Relaxed structures: Pb5SnS4Se2

One point defect at a time was put into Pb5SnS4Se2: S-on-Se antisite (next to 5 Pb and 1 Sn); Se vacancy (next to 6 Pb); Pb vacancy (site 1 of 5). The perfect cell has 24 atoms. Its lattice was held, and the atoms relaxed.

Pb5SnS4Se2 (Pm), relaxed in r2SCAN:
{"group": "Pm", "cell": {"a": 6.017, "b": 6.042, "c": 9.578, "beta": 108.31}, "sites": [["Pb", "1a", 0.3306, 0, 0.6536], ["Pb", "1a", 0.6602, 0, 0.3363], ["Pb", "1a", 0.9919, 0, 0.9856], ["Pb", "1b", 0.1585, 0.5, 0.3325], ["Pb", "1b", 0.4977, 0.5, 0.9865], ["S", "1a", 0.1699, 0, 0.3415], ["S", "1a", 0.8241, 0, 0.6688], ["S", "1b", 0.3834, 0.5, 0.6734], ["S", "1b", 0.6639, 0.5, 0.3526], ["Se", "1a", 0.5035, 0, 0.0073], ["Se", "1b", 0.0084, 0.5, 0.0124], ["Sn", "1b", 0.8079, 0.5, 0.6496]]}

Pb5SnS4Se2 (Pm), relaxed in PBEsol:
{"group": "Pm", "cell": {"a": 5.945, "b": 5.973, "c": 9.394, "beta": 108.45}, "sites": [["Pb", "1a", 0.3368, 0, 0.6587], ["Pb", "1a", 0.679, 0, 0.3402], ["Pb", "1a", 0.9994, 0, 0.9965], ["Pb", "1b", 0.1777, 0.5, 0.3358], ["Pb", "1b", 0.5007, 0.5, 0.9993], ["S", "1a", 0.1638, 0, 0.3337], ["S", "1a", 0.8303, 0, 0.6673], ["S", "1b", 0.3064, 0.5, 0.6691], ["S", "1b", 0.6701, 0.5, 0.3429], ["Se", "1a", 0.4963, 0, 0.0012], ["Se", "1b", 0.993, 0.5, 0.9982], ["Sn", "1b", 0.8464, 0.5, 0.6571]]}

A neutral S-on-Se antisite (next to 5 Pb and 1 Sn) in Pb5SnS4Se2 (Pm), 24-atom cell, relaxed in r2SCAN:
24
Lattice="-6.0421 6.017 0 6.0421 6.017 0 0 -3.0085 -9.0928" pbc="T T T"
Se -0.001 0.004 -9.029
Se 3.021 3.001 -9.001
Se 0.001 6.021 -9.029
S -3.021 3.009 -8.944
Pb -3.021 3.042 -6.144
Pb 3.021 3.052 -6.097
Pb -0.002 0.051 -6.022
S 0 3.006 -6.001
Pb 0.002 6.068 -6.022
S 0 9.023 -6.001
S -3.021 6.095 -5.857
S 3.021 6.097 -5.905
Pb -0.006 2.983 -3.15
Sn -3.021 6.112 -3.172
Sn 3.021 6.13 -3.179
Pb 0.006 9 -3.15
S -0.001 0.064 -3.008
S -3.021 2.728 -2.978
S 3.021 2.719 -2.951
S 0.001 6.081 -3.008
Pb 0.043 0.005 -0.113
Pb -3.021 3.029 -0.12
Pb -0.043 6.022 -0.113
Pb -3.021 8.947 -0.118

A neutral S-on-Se antisite (next to 5 Pb and 1 Sn) in Pb5SnS4Se2 (Pm), 24-atom cell, relaxed in PBEsol:
24
Lattice="-5.9733 5.9449 0 5.9733 5.9449 0 0 -2.9725 -8.9117" pbc="T T T"
Se 0 -0.009 -8.873
Se 2.987 2.948 -8.904
S -2.987 2.951 -8.867
Se 0 5.936 -8.873
Pb -2.987 3.004 -5.999
Pb 2.987 3.01 -5.956
Pb 0 0.032 -5.888
S 0 2.973 -5.921
Pb 0 5.977 -5.888
S 0 8.918 -5.921
S -2.987 5.954 -5.788
S 2.987 5.958 -5.84
Pb -0.004 2.995 -3.059
Sn 2.987 6.053 -3.067
Pb 0.004 8.94 -3.059
S -2.987 2.803 -2.951
Sn -2.987 6.035 -3.05
S 0 0.003 -2.943
S 2.987 2.788 -2.923
S 0 5.948 -2.943
Pb -2.987 3.024 -0.057
Pb -5.927 5.948 -0.056
Pb -0.046 5.948 -0.056
Pb -2.987 8.87 -0.058

A neutral Se vacancy (next to 6 Pb) in Pb5SnS4Se2 (Pm), 24-atom cell, relaxed in r2SCAN (doubtful: the cells may differ in a second way, such as a distortion that only some of them made, so their differences needn't come from the stated change):
23
Lattice="-6.0421 6.017 0 6.0421 6.017 0 0 -3.0085 -9.0928" pbc="T T T"
Se -3.03 3.047 -8.985
Pb 0 3 -8.983
Se 3.03 3.047 -8.985
S 0 2.863 -6.117
Pb -3.065 2.964 -6.069
Pb 3.065 2.964 -6.069
S 0 8.862 -6.133
Pb 0 -0.047 -6.002
Pb 0 6.038 -6.003
S -3.022 5.917 -5.907
S 3.022 5.917 -5.907
Sn -2.998 5.944 -3.218
S 0 5.902 -3.217
Sn 2.998 5.944 -3.218
S 0 -0.11 -3.082
Pb 0 3.083 -3.073
S -3.026 3.322 -2.949
S 3.026 3.322 -2.949
Pb 0 9.184 -2.796
Pb -3.1 3.122 -0.149
Pb 3.1 3.122 -0.149
Se 0 3.1 -0.039
Pb 0 11.782 -0.037

A neutral Se vacancy (next to 6 Pb) in Pb5SnS4Se2 (Pm), 24-atom cell, relaxed in PBEsol (doubtful: the cells may differ in a second way, such as a distortion that only some of them made, so their differences needn't come from the stated change):
23
Lattice="-5.9733 5.9449 0 5.9733 5.9449 0 0 -2.9725 -8.9117" pbc="T T T"
Se 0 -0.001 -8.909
S 0 3.017 -5.985
Pb 0 5.939 -5.964
Pb 0 -0.014 -5.887
Pb -2.991 2.968 -5.898
Pb 2.991 2.968 -5.898
S -2.984 5.958 -5.873
S 2.984 5.958 -5.873
S 0 8.935 -5.852
Sn -2.984 5.919 -3.067
S 0 5.937 -3.057
Sn 2.984 5.919 -3.067
Pb 0 2.976 -3.018
S 0 -0.031 -2.932
S -2.99 2.994 -2.936
S 2.99 2.994 -2.936
Pb 0 8.922 -2.92
Se -2.986 5.942 -0.022
Se 2.986 5.942 -0.022
Pb 0 6.045 -0.031
Pb -2.883 8.911 -0.034
Pb 2.883 8.911 -0.034
Pb 0 11.79 -0.006

A neutral Pb vacancy (site 1 of 5) in Pb5SnS4Se2 (Pm), 24-atom cell, relaxed in r2SCAN (doubtful: the cells may differ in a second way, such as a distortion that only some of them made, so their differences needn't come from the stated change):
23
Lattice="-6.0421 6.017 0 6.0421 6.017 0 0 -3.0085 -9.0928" pbc="T T T"
Pb -3.027 5.962 -8.987
Se 0 6.025 -9.004
Pb 3.027 5.962 -8.987
S 0 2.952 -6.091
S -3.025 5.946 -6.123
S 3.025 5.946 -6.123
Pb 0 0.029 -6.037
Pb -3.086 3.072 -5.998
Pb 3.086 3.072 -5.998
Pb 0 6.075 -6.023
S 0 8.965 -5.851
S 0 -0.021 -3.163
S -3.032 3.278 -3.086
S 3.032 3.278 -3.086
Pb 0 3.09 -3.042
S 0 5.999 -3.012
Pb 0 9.011 -3.034
Sn -3.194 5.858 -2.925
Sn 3.194 5.858 -2.925
Se -3.061 5.989 -0.19
Se 3.061 5.989 -0.19
Se 0 2.972 -0.086
Pb 0 6.006 -0.028

A neutral Pb vacancy (site 1 of 5) in Pb5SnS4Se2 (Pm), 24-atom cell, relaxed in PBEsol (doubtful: the cells may differ in a second way, such as a distortion that only some of them made, so their differences needn't come from the stated change):
23
Lattice="-5.9733 5.9449 0 5.9733 5.9449 0 0 -2.9725 -8.9117" pbc="T T T"
Pb -2.989 5.928 -8.872
Pb 2.989 5.928 -8.872
Se 0 5.982 -8.841
S 0 2.964 -5.962
Pb 0 -0.024 -5.903
Pb -3.05 2.97 -5.946
Pb 3.05 2.97 -5.946
S -2.985 5.948 -5.864
S 2.985 5.948 -5.864
Pb 0 5.964 -5.893
S 0 8.903 -5.774
S 0 -0.014 -3.063
Pb 0 2.984 -2.994
S -2.989 3.147 -2.986
S 2.989 3.147 -2.986
Sn -3.098 5.807 -2.965
Sn 3.098 5.807 -2.965
S 0 5.928 -2.961
Pb 0 8.92 -2.967
Se 0 2.937 -0.064
Se -3.021 5.946 -0.145
Se 3.021 5.946 -0.145
Pb 0 5.943 -0.019
